Crystal record: Hf2Cu2SnSiP2 (P-4m2)

This crystal was built from Hf2Cu2GeSiAs2 (P-4m2) by replacing Ge by Sn, then replacing As by P.

How was it computed?
We optimised the atoms and lattice with plane-wave r2SCAN in our DFT code, keeping the symmetry. For comparison we relaxed it with PBEsol (our DFT code) and the machine-learned potential PET-MAD-S 1.6.

Computing times, on virtual CPUs of a shared AMD EPYC server
Method | k-points | One run
r2SCAN (our DFT code) | 11×11×4 | 93 s on 1 CPU
r2SCAN (VASP) | 11×11×4 | not given
PBEsol (our DFT code) | 11×11×4 | 72 s on 1 CPU
LAK (VASP) | 11×11×4 | not given
MS1 (VASP) | 11×11×4 | not given
HISS+SOC (our DFT code) | 6×6×3 | 3.6 min on 8 CPUs
HSE06 (our DFT code) | 10×10×4 | 1.7 min on 8 CPUs
PET-MAD-S 1.6 | n/a | under 1 s on 1 CPU
One run is the wall time to compute the 8-atom cell from scratch, at fixed geometry with those k-points, plus any analysis of its bands, orbitals and charges, which differs between methods.

The formation energy's elemental references include orthorhombic P.

Where are the atoms?
The crystal is tetragonal (P-4m2). Its primitive cell in JSON:
{"lattice_angstrom": [[0.0, -3.6768, 0.0], [3.6768, 0.0, 0.0], [0.0, 0.0, 9.4784]], "species": ["Si", "Cu", "Cu", "Sn", "P", "P", "Hf", "Hf"], "fractional": [[0.0, 0.0, 0.5], [0.0, 0.0, 0.0], [0.5, 0.5, 0.0], [0.5, 0.5, 0.5], [0.5, 0.0, 0.8326], [0.0, 0.5, 0.1674], [0.5, 0.0, 0.2606], [0.0, 0.5, 0.7394]]}

What does the calculation predict?
Property | r2SCAN | PBEsol | PET-MAD-S 1.6
Formation energy (eV/atom) | −0.545 | −0.585 | −0.560
Volume per atom (Å³) | 16.02 | 15.63 | 15.99
Bulk modulus (GPa) | n/a | n/a | 129

It has no band gap in r2SCAN. It has none in HSE06 either.

What is known of its stability?
At 0 K, PET-MAD-S 1.6 finds no imaginary vibration in a supercell of 32 atoms.